Crystal record: AgZn2AlSO3 (Cm)

AgZn2AlSO3 was derived from AgZn2AlS4 (I-42m) by replacing 75% of the S by O in an ordered pattern.

How was it computed?
We optimised the atoms and lattice with plane-wave r2SCAN in our DFT code, keeping the symmetry. We then ran the hybrid HSE06 (our DFT code) on the result. For comparison we relaxed it with PBEsol (our DFT code).

Computing times, on virtual CPUs of a shared AMD EPYC server
Method | k-points | One run
r2SCAN (our DFT code) | 7×7×7 | 85 s on 1 CPU
PBEsol (our DFT code) | 7×7×7 | 63 s on 1 CPU
r2SCAN+D4 (our DFT code) | 7×7×7 | 44 s on 1 CPU
LMBJ (VASP) | 7×7×7 | not given
HSE06 (our DFT code) | 4×4×4 | 83 s on 1 CPU
One run is the wall time to compute the 8-atom cell from scratch, at fixed geometry with those k-points, plus any analysis of its bands, orbitals and charges, which differs between methods.

The formation energy's elemental references include the S8 molecule.

Where are the atoms?
The crystal is monoclinic (Cm). Its primitive cell in extended XYZ format, in Å:
8
Lattice="-2.6819 2.4199 4.3662 2.4199 -2.6819 4.3662 2.6165 2.6165 -4.4999" pbc="T T T"
Al 0.023 0.023 4.247
O 0.99 -1.043 3.23
O -1.043 0.99 3.23
O 0.886 0.886 5.526
S 1.325 1.325 1.022
Zn 2.552 -0.221 2.25
Zn -0.221 2.552 2.25
Ag 2.158 2.158 4.041

What does the calculation predict?
Property | r2SCAN | HSE06 | PBEsol
Band gap (eV) | 0.99 | 1.84 | 0.43
Formation energy (eV/atom) | −1.568 | n/a | −1.393
Volume per atom (Å³) | 13.82 | n/a | 13.69
Mean static permittivity | 9.7 | n/a | n/a
Bulk modulus (GPa) | n/a | n/a | 112

In r2SCAN the gap is indirect; the valence edge is mainly S p, Ag d and O p.

What is known of its stability?
At 0 K, r2SCAN finds no imaginary vibration at the zone centre. Its r2SCAN energy of mixing from AgZn2AlS4 and AgZn2AlO4 in the I-42m structure is +34 meV/atom.